Relaxed structures: PtSn2

Biaxial strain was applied to PtSn2 in the (111) plane. Positive strain is tensile. The atoms and the rest of the lattice relaxed, so that the only stress is the imposed one.

PtSn2 (Fm-3m), relaxed in optB88-vdW (VASP):
{"group": "Fm-3m", "cell": {"a": 6.553}, "sites": [["Pt", "4a", 0, 0, 0], ["Sn", "8c", 0.25, 0.25, 0.25]]}

PtSn2 (Fm-3m), relaxed in MS1 (VASP):
{"group": "Fm-3m", "cell": {"a": 6.439}, "sites": [["Pt", "4a", 0, 0, 0], ["Sn", "8c", 0.25, 0.25, 0.25]]}

PtSn2 (Fm-3m), relaxed in r2SCAN+SOC (our DFT code):
{"group": "Fm-3m", "cell": {"a": 6.474}, "sites": [["Pt", "4a", 0, 0, 0], ["Sn", "8c", 0.25, 0.25, 0.25]]}

PtSn2 (Fm-3m), relaxed in HISS+SOC (our DFT code):
{"group": "Fm-3m", "cell": {"a": 6.426}, "sites": [["Pt", "4a", 0, 0, 0], ["Sn", "8c", 0.25, 0.25, 0.25]]}

PtSn2 (Fm-3m), -1.5% biaxial strain in the (111) plane, relaxed in r2SCAN (our DFT code):
{"group": "R-3m", "cell": {"a": 4.516, "c": 11.455}, "sites": [["Pt", "3a", 0, 0, 0], ["Sn", "6c", 0, 0, 0.2478]]}

PtSn2 (Fm-3m), -1.5% biaxial strain in the (111) plane, relaxed in PBEsol (our DFT code):
{"group": "R-3m", "cell": {"a": 4.498, "c": 11.398}, "sites": [["Pt", "3a", 0, 0, 0], ["Sn", "6c", 0, 0, 0.2479]]}

PtSn2 (Fm-3m), -1.5% biaxial strain in the (111) plane, relaxed in optB88-vdW (VASP):
{"group": "R-3m", "cell": {"a": 4.564, "c": 11.568}, "sites": [["Pt", "3a", 0, 0, 0], ["Sn", "6c", 0, 0, 0.2482]]}

PtSn2 (Fm-3m), -1.5% biaxial strain in the (111) plane, relaxed in MS1 (VASP):
{"group": "R-3m", "cell": {"a": 4.485, "c": 11.355}, "sites": [["Pt", "3a", 0, 0, 0], ["Sn", "6c", 0, 0, 0.2484]]}

PtSn2 (Fm-3m), -1.5% biaxial strain in the (111) plane, relaxed in r2SCAN+SOC (our DFT code):
{"group": "R-3m", "cell": {"a": 4.509, "c": 11.432}, "sites": [["Pt", "3a", 0, 0, 0], ["Sn", "6c", 0, 0, 0.2479]]}

PtSn2 (Fm-3m), -1.5% biaxial strain in the (111) plane, relaxed in HSE06 (our DFT code):
{"group": "R-3m", "cell": {"a": 4.505, "c": 11.394}, "sites": [["Pt", "3a", 0, 0, 0], ["Sn", "6c", 0, 0, 0.2482]]}

PtSn2 (Fm-3m), -1.5% biaxial strain in the (111) plane, relaxed in HISS+SOC (our DFT code):
{"group": "R-3m", "cell": {"a": 4.476, "c": 11.323}, "sites": [["Pt", "3a", 0, 0, 0], ["Sn", "6c", 0, 0, 0.2481]]}

PtSn2 (Fm-3m), -0.75% biaxial strain in the (111) plane, relaxed in r2SCAN (our DFT code):
{"group": "R-3m", "cell": {"a": 4.551, "c": 11.347}, "sites": [["Pt", "3a", 0, 0, 0], ["Sn", "6c", 0, 0, 0.2488]]}

PtSn2 (Fm-3m), -0.75% biaxial strain in the (111) plane, relaxed in PBEsol (our DFT code):
{"group": "R-3m", "cell": {"a": 4.532, "c": 11.291}, "sites": [["Pt", "3a", 0, 0, 0], ["Sn", "6c", 0, 0, 0.249]]}

PtSn2 (Fm-3m), -0.75% biaxial strain in the (111) plane, relaxed in optB88-vdW (VASP):
{"group": "R-3m", "cell": {"a": 4.599, "c": 11.453}, "sites": [["Pt", "3a", 0, 0, 0], ["Sn", "6c", 0, 0, 0.2492]]}

PtSn2 (Fm-3m), -0.75% biaxial strain in the (111) plane, relaxed in MS1 (VASP):
{"group": "R-3m", "cell": {"a": 4.519, "c": 11.249}, "sites": [["Pt", "3a", 0, 0, 0], ["Sn", "6c", 0, 0, 0.2493]]}

PtSn2 (Fm-3m), -0.75% biaxial strain in the (111) plane, relaxed in r2SCAN+SOC (our DFT code):
{"group": "R-3m", "cell": {"a": 4.544, "c": 11.323}, "sites": [["Pt", "3a", 0, 0, 0], ["Sn", "6c", 0, 0, 0.2489]]}

PtSn2 (Fm-3m), -0.75% biaxial strain in the (111) plane, relaxed in HSE06 (our DFT code):
{"group": "R-3m", "cell": {"a": 4.539, "c": 11.295}, "sites": [["Pt", "3a", 0, 0, 0], ["Sn", "6c", 0, 0, 0.2492]]}

PtSn2 (Fm-3m), -0.75% biaxial strain in the (111) plane, relaxed in HISS+SOC (our DFT code):
{"group": "R-3m", "cell": {"a": 4.51, "c": 11.221}, "sites": [["Pt", "3a", 0, 0, 0], ["Sn", "6c", 0, 0, 0.2491]]}

PtSn2 (Fm-3m), +0.75% biaxial strain in the (111) plane, relaxed in r2SCAN (our DFT code):
{"group": "R-3m", "cell": {"a": 4.619, "c": 11.133}, "sites": [["Pt", "3a", 0, 0, 0], ["Sn", "6c", 0, 0, 0.251]]}

PtSn2 (Fm-3m), +0.75% biaxial strain in the (111) plane, relaxed in PBEsol (our DFT code):
{"group": "R-3m", "cell": {"a": 4.601, "c": 11.09}, "sites": [["Pt", "3a", 0, 0, 0], ["Sn", "6c", 0, 0, 0.2509]]}

PtSn2 (Fm-3m), +0.75% biaxial strain in the (111) plane, relaxed in optB88-vdW (VASP):
{"group": "R-3m", "cell": {"a": 4.669, "c": 11.253}, "sites": [["Pt", "3a", 0, 0, 0], ["Sn", "6c", 0, 0, 0.2509]]}

PtSn2 (Fm-3m), +0.75% biaxial strain in the (111) plane, relaxed in MS1 (VASP):
{"group": "R-3m", "cell": {"a": 4.587, "c": 11.07}, "sites": [["Pt", "3a", 0, 0, 0], ["Sn", "6c", 0, 0, 0.2506]]}

PtSn2 (Fm-3m), +0.75% biaxial strain in the (111) plane, relaxed in r2SCAN+SOC (our DFT code):
{"group": "R-3m", "cell": {"a": 4.612, "c": 11.115}, "sites": [["Pt", "3a", 0, 0, 0], ["Sn", "6c", 0, 0, 0.251]]}

PtSn2 (Fm-3m), +0.75% biaxial strain in the (111) plane, relaxed in HSE06 (our DFT code):
{"group": "R-3m", "cell": {"a": 4.608, "c": 11.114}, "sites": [["Pt", "3a", 0, 0, 0], ["Sn", "6c", 0, 0, 0.2508]]}

PtSn2 (Fm-3m), +0.75% biaxial strain in the (111) plane, relaxed in HISS+SOC (our DFT code):
{"group": "R-3m", "cell": {"a": 4.578, "c": 11.042}, "sites": [["Pt", "3a", 0, 0, 0], ["Sn", "6c", 0, 0, 0.2509]]}

PtSn2 (Fm-3m), +1.5% biaxial strain in the (111) plane, relaxed in r2SCAN (our DFT code):
{"group": "R-3m", "cell": {"a": 4.654, "c": 11.046}, "sites": [["Pt", "3a", 0, 0, 0], ["Sn", "6c", 0, 0, 0.2518]]}

PtSn2 (Fm-3m), +1.5% biaxial strain in the (111) plane, relaxed in PBEsol (our DFT code):
{"group": "R-3m", "cell": {"a": 4.635, "c": 11.002}, "sites": [["Pt", "3a", 0, 0, 0], ["Sn", "6c", 0, 0, 0.2518]]}

PtSn2 (Fm-3m), +1.5% biaxial strain in the (111) plane, relaxed in optB88-vdW (VASP):
{"group": "R-3m", "cell": {"a": 4.703, "c": 11.157}, "sites": [["Pt", "3a", 0, 0, 0], ["Sn", "6c", 0, 0, 0.2519]]}

PtSn2 (Fm-3m), +1.5% biaxial strain in the (111) plane, relaxed in MS1 (VASP):
{"group": "R-3m", "cell": {"a": 4.621, "c": 10.984}, "sites": [["Pt", "3a", 0, 0, 0], ["Sn", "6c", 0, 0, 0.2514]]}

PtSn2 (Fm-3m), +1.5% biaxial strain in the (111) plane, relaxed in r2SCAN+SOC (our DFT code):
{"group": "R-3m", "cell": {"a": 4.647, "c": 11.024}, "sites": [["Pt", "3a", 0, 0, 0], ["Sn", "6c", 0, 0, 0.2519]]}

PtSn2 (Fm-3m), +1.5% biaxial strain in the (111) plane, relaxed in HSE06 (our DFT code):
{"group": "R-3m", "cell": {"a": 4.642, "c": 11.03}, "sites": [["Pt", "3a", 0, 0, 0], ["Sn", "6c", 0, 0, 0.2515]]}

PtSn2 (Fm-3m), +1.5% biaxial strain in the (111) plane, relaxed in HISS+SOC (our DFT code):
{"group": "R-3m", "cell": {"a": 4.612, "c": 10.959}, "sites": [["Pt", "3a", 0, 0, 0], ["Sn", "6c", 0, 0, 0.2517]]}

PtSn2 (Fm-3m), +1.5% biaxial strain in the (111) plane, other dimensions held, relaxed in r2SCAN (our DFT code):
{"group": "R-3m", "cell": {"a": 4.654, "c": 11.231}, "sites": [["Pt", "3a", 0, 0, 0], ["Sn", "6c", 0, 0, 0.2508]]}

PtSn2 (Fm-3m), +1.5% biaxial strain in the (111) plane, other dimensions held, relaxed in PBEsol (our DFT code):
{"group": "R-3m", "cell": {"a": 4.635, "c": 11.185}, "sites": [["Pt", "3a", 0, 0, 0], ["Sn", "6c", 0, 0, 0.2508]]}

PtSn2 (Fm-3m), +1.5% biaxial strain in the (111) plane, other dimensions held, relaxed in optB88-vdW (VASP):
{"group": "R-3m", "cell": {"a": 4.703, "c": 11.351}, "sites": [["Pt", "3a", 0, 0, 0], ["Sn", "6c", 0, 0, 0.2509]]}

PtSn2 (Fm-3m), +1.5% biaxial strain in the (111) plane, other dimensions held, relaxed in MS1 (VASP):
{"group": "R-3m", "cell": {"a": 4.621, "c": 11.153}, "sites": [["Pt", "3a", 0, 0, 0], ["Sn", "6c", 0, 0, 0.2504]]}

PtSn2 (Fm-3m), +1.5% biaxial strain in the (111) plane, other dimensions held, relaxed in r2SCAN+SOC (our DFT code):
{"group": "R-3m", "cell": {"a": 4.647, "c": 11.214}, "sites": [["Pt", "3a", 0, 0, 0], ["Sn", "6c", 0, 0, 0.2508]]}

PtSn2 (Fm-3m), +1.5% biaxial strain in the (111) plane, other dimensions held, relaxed in HSE06 (our DFT code):
{"group": "R-3m", "cell": {"a": 4.642, "c": 11.202}, "sites": [["Pt", "3a", 0, 0, 0], ["Sn", "6c", 0, 0, 0.2507]]}

PtSn2 (Fm-3m), +1.5% biaxial strain in the (111) plane, other dimensions held, relaxed in HISS+SOC (our DFT code):
{"group": "R-3m", "cell": {"a": 4.612, "c": 11.13}, "sites": [["Pt", "3a", 0, 0, 0], ["Sn", "6c", 0, 0, 0.2508]]}
